Relaxed structures: LiInSe2

Films of LiInSe2 with (010) faces were cut to different thicknesses. Each has the bulk's composition, and bare surfaces. Indices refer to the conventional cell of the ordered crystal (Pna21). On the hexagonal axes of the simpler crystal in which Li and In aren't told apart, (010) is of the type {11-20}. The in-plane lattice was held at the bulk's, and all atoms relaxed.

LiInSe2 (Pna21), relaxed in r2SCAN (VASP):
{"group": "Pna2_1", "cell": {"a": 7.26, "b": 8.473, "c": 6.858}, "sites": [["In", "4a", 0.0791, 0.1252, 0.9981], ["Li", "4a", 0.0871, 0.6216, 0.9997], ["Se", "4a", 0.0803, 0.1304, 0.6184], ["Se", "4a", 0.084, 0.6224, 0.6266]]}

The (010) surface of LiInSe2 (Pna21), 4.2 Å film, relaxed in r2SCAN (VASP):
8
Lattice="6.862 0 0 0 7.2548 0 0 0 15.1774" pbc="T T F"
Se 2.49 6.807 6.247
Se 5.833 4.121 6.483
In 0.286 6.211 7.128
Li 3.449 4.705 7.217
Li 3.449 1.078 7.961
In 0.286 2.584 8.049
Se 5.833 0.493 8.695
Se 2.49 3.18 8.931

The (010) surface of LiInSe2 (Pna21), 4.2 Å film, relaxed in PBEsol (VASP):
8
Lattice="6.8169 0 0 0 7.2233 0 0 0 15.1774" pbc="T T F"
Se 2.481 6.774 6.223
Se 5.781 4.088 6.485
In 0.29 6.17 7.133
Li 3.426 4.718 7.272
Li 3.426 1.106 7.905
In 0.29 2.558 8.045
Se 5.781 0.476 8.692
Se 2.481 3.163 8.954

The (010) surface of LiInSe2 (Pna21), 8.4 Å film, relaxed in r2SCAN (VASP):
16
Lattice="6.862 0 0 0 7.2548 0 0 0 19.3896" pbc="T T F"
Se 2.573 6.938 6.228
Se 5.987 4.218 6.49
Li 3.5 4.709 6.803
In 0.342 6.391 7.063
Li 3.322 0.62 8.424
In 6.802 3.015 8.634
Se 2.559 3.091 8.563
Se 5.894 0.576 8.751
Se 2.463 6.679 10.639
In 3.371 4.24 10.755
Se 5.99 4.164 10.827
Li 6.753 6.635 10.966
In 3.773 0.864 12.327
Li 0.069 2.546 12.587
Se 2.556 3.037 12.9
Se 6.004 0.317 13.162

The (010) surface of LiInSe2 (Pna21), 8.4 Å film, relaxed in PBEsol (VASP):
16
Lattice="6.8169 0 0 0 7.2233 0 0 0 19.3896" pbc="T T F"
Se 2.558 6.937 6.231
Se 5.946 4.205 6.507
Li 3.477 4.722 6.849
In 0.348 6.367 7.108
Li 3.29 0.613 8.429
Se 2.555 3.066 8.549
In 6.758 3.01 8.65
Se 5.842 0.578 8.785
Se 2.433 6.645 10.605
In 3.35 4.213 10.74
Se 5.963 4.158 10.84
Li 6.699 6.61 10.961
In 3.757 0.857 12.282
Li 0.068 2.502 12.541
Se 2.538 3.019 12.883
Se 5.967 0.287 13.159

The (010) surface of LiInSe2 (Pna21), 12.6 Å film, relaxed in r2SCAN (VASP):
24
Lattice="6.862 0 0 0 7.2548 0 0 0 23.6018" pbc="T T F"
Se 2.632 6.901 6.252
Se 6.02 4.179 6.443
Li 3.533 4.655 6.809
In 0.373 6.354 7.004
Li 3.336 0.611 8.464
In 6.819 2.978 8.598
Se 2.572 3.06 8.578
Se 5.911 0.546 8.673
Se 2.521 6.645 10.673
In 3.379 4.185 10.773
Se 5.99 4.17 10.759
Li 6.813 6.58 10.784
Se 5.99 0.542 12.843
In 3.379 0.558 12.829
Li 6.813 2.953 12.818
Se 2.521 3.017 12.929
Se 5.911 4.173 14.929
In 6.819 6.605 15.004
Se 2.572 6.688 15.024
Li 3.336 4.238 15.138
In 0.373 2.727 16.598
Li 3.533 1.028 16.793
Se 6.02 0.551 17.158
Se 2.632 3.273 17.35

The (010) surface of LiInSe2 (Pna21), 12.6 Å film, relaxed in PBEsol (VASP):
24
Lattice="6.8169 0 0 0 7.2233 0 0 0 23.6018" pbc="T T F"
Se 2.628 6.897 6.278
Se 5.986 4.158 6.465
Li 3.53 4.675 6.886
In 0.384 6.323 7.052
Li 3.298 0.575 8.505
Se 2.569 3.023 8.583
In 6.775 2.967 8.621
Se 5.854 0.544 8.699
Se 2.487 6.602 10.671
In 3.351 4.15 10.777
Se 5.956 4.165 10.775
Li 6.753 6.564 10.779
In 3.351 0.538 12.824
Se 5.956 0.553 12.826
Li 6.753 2.953 12.822
Se 2.487 2.991 12.93
Se 5.854 4.155 14.903
Se 2.569 6.635 15.019
In 6.775 6.579 14.98
Li 3.298 4.187 15.097
In 0.384 2.711 16.55
Li 3.53 1.064 16.716
Se 5.986 0.546 17.137
Se 2.628 3.285 17.324
